SnGeSi4 (C222)

This crystal was built from SnGeSi4 (Imm2; itself made from Si by substitution) by rearranging the Ge and Sn atoms into a pattern of space group C222.

How was it computed?
VASP relaxed the cell in PBEsol, with PBE PAW potentials (Si, Ge_d, Sn_d), a 500 eV cutoff, Gaussian smearing of 0.02 eV. A copy was also relaxed with the machine-learned potential PET-MAD-S 1.6.

Computing times, on virtual CPUs of a shared server
Method | k-points | One run
PBEsol (VASP) | 5×5×5 | 4 min on 2 CPUs
PET-MAD-S 1.6 | n/a | 1.1 s on 1 CPU
One run is the wall time to compute the 12-atom cell from scratch, at fixed geometry with those k-points, plus any analysis of its bands, orbitals and charges, which differs between methods.

Where are the atoms?
data_SnGeSi4
_symmetry_space_group_name_H-M 'C222'
_symmetry_Int_Tables_number 21
_cell_length_a 5.648
_cell_length_b 16.95
_cell_length_c 5.659
_cell_angle_alpha 90
_cell_angle_beta 90
_cell_angle_gamma 90
loop_
_atom_site_label
_atom_site_fract_x
_atom_site_fract_y
_atom_site_fract_z
Si1 0.25 0.25 0.2231
Si2 0.2403 0.5771 0.2449
Si3 0 0 0
Si4 0 0.5 0.5
Ge1 0 0.3378 0
Sn1 0 0.1659 0.5

What is known of its stability?
At 0 K, PET-MAD-S 1.6 finds no imaginary vibration in a supercell of 48 atoms. In PBEsol another ordering, of space group C2221, lies 8 meV/atom lower.

What does the calculation predict?
Band gap (eV): PBEsol gives 0.28
Formation energy (eV/atom): PBEsol gives 0.086, PET-MAD-S 1.6 gives 0.092
Volume per atom (Å³): PBEsol gives 22.57, PET-MAD-S 1.6 gives 22.82
Bulk modulus (GPa): PET-MAD-S 1.6 gives 75

GLLB-SC in the program GPAW has no result, as it failed a test of convergence.